Computed properties of PdPt2NiSi2 (R-3m)

This crystal was derived from CoPt2NiSi2 (R-3m; itself made from NiSi2 by substitution) by replacing Co by Pd.

Method
The geometry is from LDA (420 eV cutoff) under symmetry constraints.

Computing times, on virtual CPUs of a shared Intel Xeon (Granite Rapids) server
Method | k-points | One run
LDA | 12×12×12 | 3.9 min on 1 CPU
One run is the wall time to compute the 6-atom cell from scratch, at fixed geometry with those k-points, plus any analysis of its bands, orbitals and charges, which differs between methods.

The cell's proportions changed by 26% as it relaxed. A machine-learned potential finds that this structure, once disturbed, distorts and gains at least 61 meV per atom. The density of states is a broadened average over interpolated bands, and can be 20% or more from the value at the Fermi level itself. The properties listed below are for a state with no moment on Ni.

Structure
The crystal is trigonal (R-3m). Its primitive cell in POSCAR format:
PdPt2NiSi2
1.0
1.687 2.922 0
-1.687 2.922 0
0 -1.948 8.8528
Si Pd Ni Pt
2 1 1 2
Direct
0.1184 0.1184 0.3551
0.8816 0.8816 0.6449
0 0 0
0.5 0.5 0.5
0.4036 0.4036 0.2109
0.5964 0.5964 0.7891

Properties
Property | LDA
Formation energy (eV/atom) | −0.392
Volume per atom (Å³) | 14.55
Density of states at E_F (states/eV per atom) | 0.48

It has no band gap in LDA. The machine-learned potential SevenNet-l3i5 has no result, as it relaxes the parent to another structure.